Tetragonal Ti4FeCo3 from first principles

Ti4FeCo3 was built from Ti4FePd3 (P4/mmm) by replacing Pd by Co, then rearranging the Fe and Co atoms into a pattern of space group I4/mmm.

Method
VASP relaxed the cell in PBEsol, with PBE PAW potentials (Ti_sv, Fe, Co), a 450 eV cutoff, Gaussian smearing of 0.1 eV. That geometry also served for r2SCAN (VASP) and BEEF-vdW (VASP). A copy was also relaxed with the machine-learned potential PET-OMat-S.

Computing times, on virtual CPUs of a shared AMD EPYC server
Method | k-points | One run
PBEsol (VASP) | 7×7×7 | 6.3 min on 16 CPUs
BEEF-vdW (VASP) | 7×7×7 | 13 min on 8 CPUs
r2SCAN (VASP) | 7×7×7 | 15 min on 16 CPUs
PET-OMat-S | n/a | under 1 s on 1 CPU
One run is the wall time to compute the 16-atom cell from scratch, at fixed geometry with those k-points, plus any analysis of its bands, orbitals and charges, which differs between methods.

BEEF-vdW is a GGA with nonlocal correlation for dispersion forces, fitted with surface chemistry in mind. The density of states is a broadened average over interpolated bands, and can be 20% or more from the value at the Fermi level itself. The spins were started parallel, and another order may lie lower. The k-mesh alone can make changes of about 3% in the density of states, so its trend here is hardly resolved.

Structure
Tetragonal, I4/mmm (No. 139), with a = 4.146 Å, c = 23.423 Å
Ti 4d (0, 1/2, 1/4), 8g (0, 1/2, 0.1256), 4c (0, 1/2, 0)
Fe 4e (0, 0, 0.1872)
Co 4e (0, 0, 0.3125), 4e (0, 0, 0.4375), 4e (0, 0, 0.0623)

Properties
Property | Method and value
Formation energy (eV/atom) | PBEsol gives −0.428, PET-OMat-S gives −0.399
Spin moment per atom (μB) | PBEsol gives 0.27, r2SCAN gives 0.35, BEEF-vdW gives 0.32
Volume per atom (Å³) | PBEsol gives 12.58, PET-OMat-S gives 13.15
Bulk modulus (GPa) | PET-OMat-S gives 157
Density of states within 0.4 eV of E_F (states/eV per atom) | PBEsol gives 0.99, r2SCAN gives 0.55, BEEF-vdW gives 0.90

It has no band gap in PBEsol, and the states at the Fermi level are mainly Co d and Ti d. The force field EAM disagrees on the volume per atom, giving 14.15 Å³.

Stability
At 0 K, PET-OMat-S finds no imaginary vibration in a supercell of 64 atoms.